Relaxed structures: InAl2P3

In InAl2P3, every Al atom was replaced by B or Sb. Each began in the structure of InAl2P3, and the atoms and the lattice relaxed within its symmetry.

InSb2P3 (Imm2), held on the lattice of InAl2P3, relaxed in PBEsol (VASP):
{"group": "Imm2", "cell": {"a": 3.958, "b": 11.871, "c": 5.601}, "sites": [["In", "2a", 0, 0, 0.08], ["P", "2b", 0, 0.5, 0.8209], ["P", "4d", 0, 0.0925, 0.6785], ["Sb", "4d", 0, 0.2917, 0.9961]]}
